Crystal record: CoPdB (Fdd2)

The starting structure is that of IrPdB (Fdd2), with Ir replaced by Co.

VASP relaxed the atoms and the lattice in PBE, with PBE PAW potentials (B, Co, Pd), a 520 eV cutoff, Gaussian smearing of 0.1 eV and 6×6×6 k-points along the computed cell's own vectors. The spins are collinear and spin–orbit coupling is left out, so no moment has an orbital part. An atom's moment is the part within a sphere round it, so the atoms' moments needn't add up to the cell's.

Computing times, on virtual CPUs of a shared Intel Xeon server
Method | k-points | Work | Runs | Total CPU time
PBE (VASP) | 6×6×6 | 1 cell of 12 atoms, relaxed | 6 | 3.6 h
A total includes any relaxation, mostly from another method's geometry, and further runs for band edges, spin states, other properties or references, whose cells and meshes can differ.

The PBE formation energy is against the pure elements, each relaxed by the same method, and has no fitted corrections. In a test on known compounds, such values lay typically 0.05 eV per atom from measured enthalpies, and over 0.18 in one case of ten. It doesn't show whether the crystal is stable against other compounds.

The crystal is orthorhombic, Fdd2 (No. 43), with a = 8.501 Å, b = 9.669 Å, c = 6.314 Å. These and the sites are of the conventional cell, and the computed one has 12 atoms.

Element | Site | Position | Spin moment in PBE (μB)
B | 16b | 0.1861, 0.0173, 0.2265 | 0.00
Co | 16b | 0.2318, 0.1225, 0.4979 | 0.00
Pd | 16b | 0.0855, 0.3789, 0.1644 | 0.00

Property | Method and value
Net spin moment of the 12-atom cell | PBE gives 0.00 μB
Formation energy | PBE gives −0.176 eV/atom
Volume | PBE gives 10.81 Å³ per atom

In PBE the state given has no atom with a moment of 0.1 μB or more, and no gap or one of under 0.1 eV. Its spins started with sizes of 2.5 μB on Co. The crystal was first relaxed from a start with parallel spins, and two other patterns of signs were then tried at that geometry. Both ended with much the same moments as the first. An order that wasn't tried may lie lower. The relaxation kept the symmetry of the atoms and their starting spins. Any distortions of under 0.02 Å were then averaged out.